Relaxed structures: AgI

In strained AgI, one I atom in 16 was replaced by S, Se or Te. All runs used one cell of 32 atoms, in which the atoms and the lattice normal to the strained plane relaxed.

S substituting for I in AgI (I-4m2), under +3% of biaxial strain in the (001) plane, 1 in 16, spin-polarized, relaxed in PBE:
{"group": "I-42m", "cell": {"a": 13.654, "c": 12.266}, "sites": [["Ag", "8i", 0.1092, 0.1092, 0.3982], ["Ag", "8i", 0.1264, 0.1264, 0.8734], ["Ag", "16j", 0.126, 0.374, 0.1273], ["I", "2a", 0, 0, 0], ["I", "4c", 0, 0.5, 0], ["I", "8i", 0.2468, 0.2468, 0.4966], ["I", "16j", 0.0032, 0.2468, 0.2537], ["S", "2b", 0, 0, 0.5]]}

Se substituting for I in AgI (I-4m2), under +3% of biaxial strain in the (001) plane, 1 in 16, spin-polarized, relaxed in PBE:
{"group": "I-42m", "cell": {"a": 13.654, "c": 12.37}, "sites": [["Ag", "8i", 0.1139, 0.1139, 0.3927], ["Ag", "8i", 0.1257, 0.1257, 0.8733], ["Ag", "16j", 0.1257, 0.3743, 0.6268], ["I", "2a", 0, 0, 0], ["I", "4c", 0, 0.5, 0], ["I", "8i", 0.2485, 0.2485, 0.4977], ["I", "16j", 0.0024, 0.2479, 0.2528], ["Se", "2b", 0, 0, 0.5]]}

Te substituting for I in AgI (I-4m2), under +3% of biaxial strain in the (001) plane, 1 in 16, spin-polarized, relaxed in PBE:
{"group": "I-42m", "cell": {"a": 13.654, "c": 12.52}, "sites": [["Ag", "8i", 0.1196, 0.1196, 0.3862], ["Ag", "8i", 0.1248, 0.1248, 0.8731], ["Ag", "16j", 0.1248, 0.3741, 0.6259], ["I", "2a", 0, 0, 0], ["I", "4c", 0, 0.5, 0], ["I", "8i", 0.2494, 0.2494, 0.9988], ["I", "16j", 0.0019, 0.2495, 0.251], ["Te", "2b", 0, 0, 0.5]]}
